Relaxed structures: NbMoCN

Biaxial strain was applied to NbMoCN in the (001) plane. Positive strain is tensile. Indices refer to the conventional cell of the ordered crystal (C2). The atoms and the rest of the lattice relaxed, so that the only stress is the imposed one.

NbMoCN (C2), relaxed in PBEsol (VASP):
{"group": "C2", "cell": {"a": 6.363, "b": 5.054, "c": 5.847, "beta": 117.28}, "sites": [["C", "4c", 0.0045, 0.8371, 0.7562], ["Mo", "4c", 0.2489, 0.0001, 0.1235], ["N", "2a", 0, 0.3278, 0], ["N", "2b", 0, 0.3316, 0.5], ["Nb", "4c", 0.249, 0.4998, 0.3736]]}

NbMoCN (C2), relaxed in rSCAN (VASP):
{"group": "C2", "cell": {"a": 6.395, "b": 5.082, "c": 5.88, "beta": 117.29}, "sites": [["C", "4c", 0.0047, 0.8372, 0.7558], ["Mo", "4c", 0.2484, 0.0003, 0.1232], ["N", "2a", 0, 0.3281, 0], ["N", "2b", 0, 0.331, 0.5], ["Nb", "4c", 0.249, 0.4996, 0.3736]]}

NbMoCN (C2), -1% biaxial strain in the (001) plane, relaxed in PBEsol (VASP):
{"group": "C2", "cell": {"a": 6.3, "b": 5.003, "c": 5.863, "beta": 116.86}, "sites": [["C", "4c", 0.0044, 0.8378, 0.7564], ["Mo", "4c", 0.2489, 0.9997, 0.1229], ["N", "2a", 0, 0.3282, 0], ["N", "2b", 0, 0.3316, 0.5], ["Nb", "4c", 0.2489, 0.4993, 0.3738]]}

NbMoCN (C2), -1% biaxial strain in the (001) plane, relaxed in rSCAN (VASP):
{"group": "C2", "cell": {"a": 6.331, "b": 5.032, "c": 5.896, "beta": 116.87}, "sites": [["C", "4c", 0.0046, 0.8378, 0.7559], ["Mo", "4c", 0.2484, 0.9999, 0.1226], ["N", "2a", 0, 0.3285, 0], ["N", "2b", 0, 0.331, 0.5], ["Nb", "4c", 0.2489, 0.4992, 0.3737]]}

NbMoCN (C2), -2% biaxial strain in the (001) plane, relaxed in PBEsol (VASP):
{"group": "C2", "cell": {"a": 6.236, "b": 4.953, "c": 5.883, "beta": 116.45}, "sites": [["C", "4c", 0.0043, 0.8384, 0.7566], ["Mo", "4c", 0.2488, 0.9992, 0.1223], ["N", "2a", 0, 0.3287, 0], ["N", "2b", 0, 0.3316, 0.5], ["Nb", "4c", 0.2488, 0.4989, 0.3739]]}

NbMoCN (C2), -2% biaxial strain in the (001) plane, relaxed in rSCAN (VASP):
{"group": "C2", "cell": {"a": 6.267, "b": 4.981, "c": 5.915, "beta": 116.45}, "sites": [["C", "4c", 0.0045, 0.8384, 0.7561], ["Mo", "4c", 0.2483, 0.9995, 0.122], ["N", "2a", 0, 0.3289, 0], ["N", "2b", 0, 0.3309, 0.5], ["Nb", "4c", 0.2488, 0.4988, 0.3738]]}

NbMoCN (C2), -3% biaxial strain in the (001) plane, relaxed in PBEsol (VASP):
{"group": "C2", "cell": {"a": 6.172, "b": 4.902, "c": 5.907, "beta": 116.05}, "sites": [["C", "4c", 0.0042, 0.8391, 0.7569], ["Mo", "4c", 0.2488, 0.9988, 0.1216], ["N", "2a", 0, 0.3292, 0], ["N", "2b", 0, 0.3316, 0.5], ["Nb", "4c", 0.2487, 0.4984, 0.374]]}

NbMoCN (C2), -3% biaxial strain in the (001) plane, relaxed in rSCAN (VASP):
{"group": "C2", "cell": {"a": 6.203, "b": 4.93, "c": 5.938, "beta": 116.04}, "sites": [["C", "4c", 0.0045, 0.8391, 0.7564], ["Mo", "4c", 0.2483, 0.999, 0.1214], ["N", "2a", 0, 0.3294, 0], ["N", "2b", 0, 0.3309, 0.5], ["Nb", "4c", 0.2486, 0.4984, 0.3739]]}

NbMoCN (C2), -3% biaxial strain in the (001) plane, other dimensions held, relaxed in PBEsol (VASP):
{"group": "C2", "cell": {"a": 6.173, "b": 4.902, "c": 5.81, "beta": 116.58}, "sites": [["C", "4c", 0.0041, 0.8384, 0.7565], ["Mo", "4c", 0.2492, 0.9991, 0.1227], ["N", "2a", 0, 0.3288, 0], ["N", "2b", 0, 0.3319, 0.5], ["Nb", "4c", 0.2488, 0.4988, 0.374]]}

NbMoCN (C2), -3% biaxial strain in the (001) plane, other dimensions held, relaxed in rSCAN (VASP):
{"group": "C2", "cell": {"a": 6.203, "b": 4.93, "c": 5.843, "beta": 116.59}, "sites": [["C", "4c", 0.0043, 0.8384, 0.756], ["Mo", "4c", 0.2487, 0.9993, 0.1225], ["N", "2a", 0, 0.329, 0], ["N", "2b", 0, 0.3314, 0.5], ["Nb", "4c", 0.2488, 0.4988, 0.3739]]}
